Relaxed structures: Mg2Zn3Se2Te3

Films of Mg2Zn3Se2Te3 with (11-20) faces were cut to different thicknesses. Each has the bulk's composition, and bare surfaces. Indices refer to the conventional cell of the ordered crystal (R3m). The in-plane lattice was held at the bulk's, and all atoms relaxed.

Mg2Zn3Se2Te3 (R3m), relaxed in HSE06:
{"group": "R3m", "cell": {"a": 4.297, "c": 52.728}, "sites": [["Mg", "3a", 0, 0, 0.3016], ["Mg", "3a", 0, 0, 0.9041], ["Se", "3a", 0, 0, 0.3505], ["Se", "3a", 0, 0, 0.9529], ["Te", "3a", 0, 0, 0.1486], ["Te", "3a", 0, 0, 0.5496], ["Te", "3a", 0, 0, 0.7477], ["Zn", "3a", 0, 0, 0.0983], ["Zn", "3a", 0, 0, 0.4993], ["Zn", "3a", 0, 0, 0.6973]]}

Mg2Zn3Se2Te3 (R3m), relaxed in PBEsol:
{"group": "R3m", "cell": {"a": 4.255, "c": 52.315}, "sites": [["Mg", "3a", 0, 0, 0.302], ["Mg", "3a", 0, 0, 0.904], ["Se", "3a", 0, 0, 0.3513], ["Se", "3a", 0, 0, 0.9531], ["Te", "3a", 0, 0, 0.1483], ["Te", "3a", 0, 0, 0.5487], ["Te", "3a", 0, 0, 0.7479], ["Zn", "3a", 0, 0, 0.0983], ["Zn", "3a", 0, 0, 0.4987], ["Zn", "3a", 0, 0, 0.6977]]}

Mg2Zn3Se2Te3 (R3m), relaxed in r2SCAN:
{"group": "R3m", "cell": {"a": 4.282, "c": 52.553}, "sites": [["Mg", "3a", 0, 0, 0.0959], ["Mg", "3a", 0, 0, 0.6983], ["Se", "3a", 0, 0, 0.047], ["Se", "3a", 0, 0, 0.6492], ["Te", "3a", 0, 0, 0.2522], ["Te", "3a", 0, 0, 0.4508], ["Te", "3a", 0, 0, 0.8515], ["Zn", "3a", 0, 0, 0.3025], ["Zn", "3a", 0, 0, 0.501], ["Zn", "3a", 0, 0, 0.9017]]}

The (11-20) surface of Mg2Zn3Se2Te3 (R3m), 4.3 Å film, relaxed in HSE06:
20
Lattice="17.7504 -0.0049 0 -1.0381 7.3696 0 0 0 15.1274" pbc="T T F"
Te 11.392 0.182 6.002
Te 4.015 1.919 6.282
Te 7.264 4.633 6.292
Se -0.216 6.69 6.643
Se 14.048 4.189 6.665
Zn 8.118 6.942 7.129
Zn 1.683 1.48 7.27
Zn 4.918 4.152 7.254
Mg 15.201 6.308 7.413
Mg 11.921 5.857 7.536
Mg 12.44 2.172 7.591
Mg 15.72 2.623 7.715
Zn 5.438 0.467 7.874
Zn 1.164 5.165 7.858
Zn 8.637 3.257 7.998
Se 14.568 0.504 8.462
Se 0.303 3.005 8.485
Te 7.783 0.949 8.836
Te 3.496 5.604 8.846
Te 10.873 3.867 9.125

The (11-20) surface of Mg2Zn3Se2Te3 (R3m), 4.3 Å film, relaxed in PBEsol:
20
Lattice="17.6103 -0.0001 0 -1.028 7.2975 0 0 0 15.1274" pbc="T T F"
Te 11.281 0.178 5.984
Te 3.987 1.916 6.288
Te 7.206 4.589 6.303
Se 13.926 4.144 6.632
Se -0.192 6.636 6.626
Zn 8.055 6.874 7.137
Zn 1.68 1.479 7.28
Zn 4.885 4.119 7.271
Mg 15.093 6.238 7.433
Mg 11.817 5.788 7.524
Mg 12.331 2.139 7.603
Mg 15.607 2.589 7.694
Zn 1.166 5.127 7.847
Zn 5.399 0.471 7.857
Zn 8.569 3.225 7.99
Se 14.44 0.495 8.495
Se 0.322 2.988 8.502
Te 7.72 0.94 8.825
Te 3.473 5.564 8.839
Te 10.767 3.826 9.143

The (11-20) surface of Mg2Zn3Se2Te3 (R3m), 4.3 Å film, relaxed in r2SCAN:
20
Lattice="17.6924 -0.0044 0 -1.0345 7.344 0 0 0 15.1274" pbc="T T F"
Te 11.328 0.2 5.995
Te 4.012 1.907 6.287
Te 7.237 4.62 6.297
Se 13.996 4.177 6.67
Se -0.2 6.662 6.663
Zn 8.083 6.919 7.131
Zn 1.697 1.467 7.274
Zn 4.909 4.129 7.259
Mg 15.159 6.279 7.431
Mg 11.87 5.847 7.525
Mg 12.387 2.175 7.602
Mg 15.676 2.607 7.696
Zn 5.426 0.457 7.868
Zn 1.179 5.139 7.853
Zn 8.6 3.247 7.996
Se 14.513 0.505 8.458
Se 0.317 2.99 8.465
Te 7.754 0.948 8.831
Te 3.495 5.579 8.84
Te 10.811 3.872 9.132

The (11-20) surface of Mg2Zn3Se2Te3 (R3m), 6.4 Å film, relaxed in HSE06:
30
Lattice="17.7504 -0.0049 0 -1.0381 7.3696 0 0 0 17.2549" pbc="T T F"
Te 11.479 0.315 6.138
Te 4.073 1.795 6.301
Te 7.272 4.736 6.277
Se 14.7 3.425 6.435
Se -0.025 6.377 6.542
Mg 12.29 2.841 6.733
Zn 4.819 4.196 6.906
Mg 15.307 5.806 6.906
Zn 8.016 7.149 6.876
Zn 1.643 1.283 7.048
Zn 5.014 0.876 8.627
Te 7.696 1.182 8.627
Mg 15.6 2.392 8.627
Se 0.442 2.739 8.627
Zn 8.145 3.832 8.627
Te 10.815 4.15 8.627
Zn 0.805 5.316 8.627
Te 3.471 5.617 8.627
Mg 11.436 6.852 8.627
Se 14.022 7.195 8.627
Zn 1.643 1.283 10.207
Zn 4.819 4.196 10.349
Mg 15.307 5.806 10.349
Zn 8.016 7.149 10.379
Mg 12.29 2.841 10.522
Se -0.025 6.377 10.713
Se 14.7 3.425 10.82
Te 4.073 1.795 10.954
Te 7.272 4.736 10.978
Te 11.479 0.315 11.117

The (11-20) surface of Mg2Zn3Se2Te3 (R3m), 6.4 Å film, relaxed in PBEsol:
30
Lattice="17.6103 -0.0001 0 -1.028 7.2975 0 0 0 17.2549" pbc="T T F"
Te 11.36 0.291 6.126
Te 4.054 1.778 6.321
Te 7.212 4.686 6.296
Se 14.601 3.382 6.412
Se 0.015 6.322 6.549
Mg 12.189 2.809 6.746
Mg 15.201 5.759 6.922
Zn 7.948 7.071 6.927
Zn 4.793 4.148 6.964
Zn 1.658 1.273 7.103
Zn 4.968 0.878 8.627
Te 7.616 1.184 8.627
Mg 15.471 2.39 8.627
Se 0.45 2.74 8.627
Zn 8.055 3.804 8.627
Te 10.695 4.107 8.627
Zn 0.801 5.276 8.627
Te 3.438 5.578 8.627
Mg 11.308 6.803 8.627
Se 13.893 7.137 8.627
Zn 1.658 1.273 10.152
Zn 4.793 4.148 10.291
Mg 15.201 5.759 10.333
Zn 7.948 7.071 10.328
Mg 12.189 2.809 10.508
Se 0.015 6.322 10.706
Se 14.601 3.382 10.843
Te 4.054 1.778 10.934
Te 7.212 4.686 10.958
Te 11.36 0.291 11.129

The (11-20) surface of Mg2Zn3Se2Te3 (R3m), 6.4 Å film, relaxed in r2SCAN:
30
Lattice="17.6924 -0.0044 0 -1.0345 7.344 0 0 0 17.2549" pbc="T T F"
Te 11.425 0.306 6.132
Te 4.063 1.792 6.31
Te 7.242 4.719 6.286
Se 14.653 3.416 6.435
Se -0.012 6.364 6.552
Mg 12.244 2.832 6.724
Zn 4.81 4.173 6.938
Mg 15.261 5.795 6.903
Zn 7.989 7.114 6.901
Zn 1.655 1.276 7.079
Zn 4.996 0.875 8.627
Te 7.665 1.179 8.627
Mg 15.552 2.388 8.627
Se 0.448 2.741 8.627
Zn 8.108 3.819 8.627
Te 10.768 4.127 8.627
Zn 0.806 5.302 8.627
Te 3.459 5.601 8.627
Mg 11.389 6.826 8.627
Se 13.972 7.173 8.627
Zn 1.655 1.276 10.175
Zn 4.81 4.173 10.317
Mg 15.261 5.795 10.352
Zn 7.989 7.114 10.354
Mg 12.244 2.832 10.531
Se -0.012 6.364 10.703
Se 14.653 3.416 10.82
Te 4.063 1.792 10.945
Te 7.242 4.719 10.968
Te 11.425 0.306 11.122

The (11-20) surface of Mg2Zn3Se2Te3 (R3m), 8.5 Å film, relaxed in HSE06:
40
Lattice="17.7504 -0.0049 0 -1.0381 7.3696 0 0 0 19.3823" pbc="T T F"
Te 11.471 0.322 6
Te 4.032 1.806 6.234
Te 7.256 4.741 6.209
Se 14.708 3.423 6.4
Se 0.008 6.368 6.6
Mg 12.318 2.788 6.786
Zn 8.066 7.115 6.906
Zn 4.847 4.149 6.978
Mg 15.379 5.738 7.089
Zn 1.683 1.256 7.195
Zn 5.094 0.798 8.422
Mg 11.51 6.795 8.391
Mg 15.626 2.336 8.505
Zn 8.209 3.766 8.46
Te 7.736 1.142 8.638
Zn 0.889 5.233 8.574
Se 0.45 2.7 8.72
Te 10.852 4.128 8.65
Te 3.533 5.568 8.71
Se 14.063 7.163 8.72
Te 11.372 0.443 10.732
Te 4.052 1.883 10.672
Se 14.582 3.478 10.662
Te 7.217 4.827 10.744
Se -0.069 6.385 10.662
Zn 1.408 1.548 10.809
Zn 8.728 0.081 10.922
Mg 15.107 6.02 10.877
Mg 12.029 3.11 10.991
Zn 4.575 4.483 10.961
Zn 1.164 4.941 12.188
Mg 15.898 2.053 12.293
Zn 5.366 0.464 12.404
Zn 8.585 3.43 12.477
Mg 11.799 6.473 12.597
Se 0.527 2.683 12.782
Se 14.189 7.107 12.982
Te 3.513 5.491 13.149
Te 7.775 1.057 13.173
Te 10.952 4.007 13.382

The (11-20) surface of Mg2Zn3Se2Te3 (R3m), 8.5 Å film, relaxed in PBEsol:
40
Lattice="17.6103 -0.0001 0 -1.028 7.2975 0 0 0 19.3823" pbc="T T F"
Te 11.347 0.309 5.987
Te 7.195 4.694 6.244
Te 4.013 1.791 6.264
Se 14.603 3.385 6.372
Se 0.052 6.309 6.627
Mg 12.217 2.757 6.819
Zn 4.822 4.101 7.041
Zn 8.002 7.039 6.958
Mg 15.284 5.674 7.144
Zn 1.7 1.243 7.254
Zn 5.052 0.799 8.439
Mg 11.395 6.737 8.378
Mg 15.505 2.32 8.489
Zn 8.118 3.736 8.483
Zn 0.896 5.19 8.6
Te 7.662 1.139 8.651
Se 0.462 2.69 8.735
Te 10.731 4.085 8.671
Te 3.51 5.525 8.731
Se 13.94 7.099 8.75
Se 14.454 3.45 10.632
Se -0.052 6.339 10.648
Te 11.245 0.436 10.711
Te 4.024 1.876 10.651
Te 7.148 4.788 10.731
Zn 1.41 1.541 10.782
Zn 8.632 0.088 10.899
Zn 4.538 4.448 10.944
Mg 14.991 5.969 10.894
Mg 11.909 3.088 11.004
Zn 1.186 4.892 12.128
Mg 15.798 2.026 12.238
Zn 5.336 0.452 12.341
Zn 8.516 3.391 12.425
Mg 11.703 6.406 12.564
Se 0.566 2.66 12.755
Se 14.089 7.034 13.01
Te 7.709 1.045 13.138
Te 3.499 5.439 13.118
Te 10.833 3.957 13.395

The (11-20) surface of Mg2Zn3Se2Te3 (R3m), 8.5 Å film, relaxed in r2SCAN:
40
Lattice="17.6924 -0.0044 0 -1.0345 7.344 0 0 0 19.3823" pbc="T T F"
Te 11.416 0.313 5.996
Te 4.025 1.802 6.25
Te 7.228 4.722 6.227
Se 14.66 3.412 6.399
Se 0.028 6.352 6.621
Mg 12.269 2.782 6.769
Zn 8.038 7.08 6.927
Zn 4.839 4.126 7.009
Mg 15.337 5.723 7.087
Zn 1.696 1.25 7.224
Zn 5.075 0.799 8.434
Mg 11.464 6.772 8.393
Mg 15.575 2.331 8.507
Zn 8.172 3.754 8.474
Te 7.706 1.138 8.638
Te 10.805 4.107 8.645
Zn 0.891 5.219 8.591
Se 0.456 2.697 8.72
Te 3.522 5.552 8.713
Se 14.015 7.139 8.719
Te 11.322 0.435 10.737
Te 4.039 1.88 10.67
Se 14.533 3.467 10.663
Te 7.189 4.81 10.744
Se -0.062 6.369 10.662
Zn 1.408 1.547 10.792
Zn 8.689 0.082 10.908
Zn 4.558 4.471 10.948
Mg 15.058 6.003 10.875
Mg 11.981 3.1 10.989
Zn 1.179 4.922 12.158
Mg 15.854 2.051 12.295
Zn 5.356 0.454 12.373
Zn 8.555 3.408 12.455
Mg 11.752 6.454 12.614
Se 0.545 2.68 12.761
Se 14.143 7.084 12.983
Te 3.508 5.474 13.132
Te 7.745 1.05 13.155
Te 10.899 3.985 13.386
